Relaxed structures: Co5Ni2Si2Ge2

A uniaxial stress strained Co5Ni2Si2Ge2 along [11-20]. Positive strain is tensile. Indices refer to the conventional cell of the ordered crystal (P3m1). The atoms and the rest of the lattice relaxed, so that the only stress is the imposed one.

Co5Ni2Si2Ge2 (P3m1), -1% uniaxial strain along [11-20], spin-polarized, relaxed in PBEsol (VASP):
{"group": "Cm", "cell": {"a": 6.712, "b": 3.81, "c": 9.727, "beta": 90.41}, "sites": [["Co", "2a", 0.0012, 0, 0.1274], ["Co", "2a", 0.1666, 0.5, 0.7641], ["Co", "2a", 0.1697, 0.5, 0.2597], ["Co", "2a", 0.3306, 0, 0.4786], ["Co", "2a", 0.4972, 0.5, 0.6282], ["Ge", "2a", 0.1628, 0.5, 0.516], ["Ge", "2a", 0.1688, 0.5, 0.0079], ["Ni", "2a", 0.4985, 0.5, 0.8793], ["Ni", "2a", 0.4998, 0.5, 0.3712], ["Si", "2a", 0.3343, 0, 0.7383], ["Si", "2a", 0.3372, 0, 0.2294]]}

Co5Ni2Si2Ge2 (P3m1), +1% uniaxial strain along [11-20], spin-polarized, relaxed in PBEsol (VASP):
{"group": "Cm", "cell": {"a": 6.625, "b": 3.887, "c": 9.708, "beta": 90.35}, "sites": [["Co", "2a", 0.001, 0, 0.1275], ["Co", "2a", 0.1642, 0.5, 0.4793], ["Co", "2a", 0.3334, 0, 0.7639], ["Co", "2a", 0.336, 0, 0.2591], ["Co", "2a", 0.4977, 0.5, 0.6281], ["Ge", "2a", 0.3298, 0, 0.5155], ["Ge", "2a", 0.3352, 0, 0.0078], ["Ni", "2a", 0.4986, 0.5, 0.879], ["Ni", "2a", 0.4997, 0.5, 0.3714], ["Si", "2a", 0.1677, 0.5, 0.7384], ["Si", "2a", 0.17, 0.5, 0.2299]]}

Co5Ni2Si2Ge2 (P3m1), +2% uniaxial strain along [11-20], spin-polarized, relaxed in PBEsol (VASP):
{"group": "Cm", "cell": {"a": 6.591, "b": 3.925, "c": 9.7, "beta": 90.67}, "sites": [["Co", "2a", 0.0018, 0, 0.1274], ["Co", "2a", 0.162, 0.5, 0.4799], ["Co", "2a", 0.3334, 0, 0.7639], ["Co", "2a", 0.3384, 0, 0.2585], ["Co", "2a", 0.4956, 0.5, 0.6281], ["Ge", "2a", 0.3266, 0, 0.5151], ["Ge", "2a", 0.337, 0, 0.0077], ["Ni", "2a", 0.4974, 0.5, 0.879], ["Ni", "2a", 0.4994, 0.5, 0.3714], ["Si", "2a", 0.1686, 0.5, 0.7385], ["Si", "2a", 0.1731, 0.5, 0.2306]]}

Co5Ni2Si2Ge2 (P3m1), +2% uniaxial strain along [11-20], other dimensions held, spin-polarized, relaxed in PBEsol (VASP):
{"group": "Cm", "cell": {"a": 6.666, "b": 3.925, "c": 9.717, "beta": 90.0}, "sites": [["Co", "2a", 0.002, 0, 0.8728], ["Co", "2a", 0.1636, 0.5, 0.5174], ["Co", "2a", 0.3328, 0, 0.2365], ["Co", "2a", 0.3371, 0, 0.744], ["Co", "2a", 0.4969, 0.5, 0.3717], ["Ge", "2a", 0.3287, 0, 0.4863], ["Ge", "2a", 0.3359, 0, 0.9931], ["Ni", "2a", 0.4973, 0.5, 0.1213], ["Ni", "2a", 0.5, 0.5, 0.6286], ["Si", "2a", 0.1675, 0.5, 0.2618], ["Si", "2a", 0.1716, 0.5, 0.7665]]}
